Relaxed structures: Ti2CuAl

Hydrostatic pressure was applied to Ti2CuAl. The atoms and the lattice relaxed at each pressure.

Ti2CuAl (Cmmm), relaxed in optB88-vdW (CP2K):
{"group": "Cmmm", "cell": {"a": 5.376, "b": 7.849, "c": 2.897}, "sites": [["Al", "2a", 0, 0, 0], ["Cu", "2b", 0, 0.5, 0], ["Ti", "4f", 0.25, 0.25, 0.5]]}

Ti2CuAl (Cmmm), at 2 GPa, relaxed in r2SCAN (VASP):
{"group": "Cmmm", "cell": {"a": 5.37, "b": 7.688, "c": 2.877}, "sites": [["Al", "2a", 0, 0, 0], ["Cu", "2b", 0, 0.5, 0], ["Ti", "4f", 0.25, 0.25, 0.5]]}

Ti2CuAl (Cmmm), at 2 GPa, relaxed in PBEsol (VASP):
{"group": "Cmmm", "cell": {"a": 5.292, "b": 7.707, "c": 2.852}, "sites": [["Al", "2a", 0, 0, 0], ["Cu", "2b", 0, 0.5, 0], ["Ti", "4f", 0.25, 0.25, 0.5]]}

Ti2CuAl (Cmmm), at 2 GPa, relaxed in optB88-vdW (CP2K):
{"group": "Cmmm", "cell": {"a": 5.344, "b": 7.815, "c": 2.879}, "sites": [["Al", "2a", 0, 0, 0], ["Cu", "2b", 0, 0.5, 0], ["Ti", "4f", 0.25, 0.25, 0.5]]}

Ti2CuAl (Cmmm), at 4 GPa, relaxed in r2SCAN (VASP):
{"group": "Cmmm", "cell": {"a": 5.346, "b": 7.66, "c": 2.862}, "sites": [["Al", "2a", 0, 0, 0], ["Cu", "2b", 0, 0.5, 0], ["Ti", "4f", 0.25, 0.25, 0.5]]}

Ti2CuAl (Cmmm), at 4 GPa, relaxed in PBEsol (VASP):
{"group": "Cmmm", "cell": {"a": 5.259, "b": 7.683, "c": 2.838}, "sites": [["Al", "2a", 0, 0, 0], ["Cu", "2b", 0, 0.5, 0], ["Ti", "4f", 0.25, 0.25, 0.5]]}

Ti2CuAl (Cmmm), at 4 GPa, relaxed in optB88-vdW (CP2K):
{"group": "Cmmm", "cell": {"a": 5.311, "b": 7.784, "c": 2.864}, "sites": [["Al", "2a", 0, 0, 0], ["Cu", "2b", 0, 0.5, 0], ["Ti", "4f", 0.25, 0.25, 0.5]]}

Ti2CuAl (Cmmm), at 6 GPa, relaxed in r2SCAN (VASP):
{"group": "Cmmm", "cell": {"a": 5.319, "b": 7.631, "c": 2.847}, "sites": [["Al", "2a", 0, 0, 0], ["Cu", "2b", 0, 0.5, 0], ["Ti", "4f", 0.25, 0.25, 0.5]]}

Ti2CuAl (Cmmm), at 6 GPa, relaxed in PBEsol (VASP):
{"group": "Cmmm", "cell": {"a": 5.228, "b": 7.661, "c": 2.824}, "sites": [["Al", "2a", 0, 0, 0], ["Cu", "2b", 0, 0.5, 0], ["Ti", "4f", 0.25, 0.25, 0.5]]}

Ti2CuAl (Cmmm), at 6 GPa, relaxed in optB88-vdW (CP2K):
{"group": "Cmmm", "cell": {"a": 5.28, "b": 7.756, "c": 2.85}, "sites": [["Al", "2a", 0, 0, 0], ["Cu", "2b", 0, 0.5, 0], ["Ti", "4f", 0.25, 0.25, 0.5]]}
